Sb4GaAs5 (I-4)

Sb4GaAs5 was built from In4GaAs5 (I-4; itself made from InAs by substitution) by replacing In by Sb.

r2SCAN: meta-GGA DFT (VASP), gave the structure
HSE06: hybrid DFT (VASP), at the r2SCAN geometry
PBEsol: plane-wave DFT (VASP), relaxed for itself
PET-OMat-S: machine-learned potential, relaxed for itself

Computing times, on virtual CPUs of a shared Intel Xeon server
Method | k-points | One run
r2SCAN (VASP) | 6×6×6 | not given
r2SCAN (GPAW) | 6×6×6 | 25 min on 8 CPUs
PBEsol (VASP) | 6×6×6 | not given
LAK (VASP) | 6×6×6 | not given
MGGAC (VASP) | 6×6×6 | not given
HSE06 (VASP) | 3×3×3 | not given
PET-OMat-S | n/a | under 1 s on 1 CPU
One run is the wall time to compute the 10-atom cell from scratch, at fixed geometry with those k-points, plus any analysis of its bands, orbitals and charges, which differs between methods.

The cell's proportions changed by 37% as it relaxed. A machine-learned potential finds that this structure, once disturbed, distorts and gains at least 6 meV per atom. Spin-orbit coupling is left out of the properties listed below, though the crystal holds Sb. The density of states is a broadened average over interpolated bands, and can be 20% or more from the value at the Fermi level itself.

data_Sb4GaAs5
_symmetry_space_group_name_H-M 'I-4'
_symmetry_Int_Tables_number 82
_cell_length_a 8.641
_cell_length_b 8.641
_cell_length_c 7.459
_cell_angle_alpha 90
_cell_angle_beta 90
_cell_angle_gamma 90
loop_
_atom_site_label
_atom_site_fract_x
_atom_site_fract_y
_atom_site_fract_z
Ga1 0 0.5 0.25
As1 0 0 0
As2 0.2346 0.4118 0.0863
Sb1 0.4004 0.2457 0.3202

Property | Method and value
Band gap (eV) | r2SCAN gives 0.11, HSE06 gives 0.33, PBEsol gives 0.00
Formation energy (eV/atom) | r2SCAN gives 0.089, PBEsol gives 0.137, PET-OMat-S gives 0.123
Volume per atom (Å³) | r2SCAN gives 27.84, PBEsol gives 26.71, PET-OMat-S gives 28.49
Density of states at E_F (states/eV per atom) | PBEsol gives 0.12

At 0 K, PET-OMat-S finds it unstable against strain. In r2SCAN it is unstable against its elements.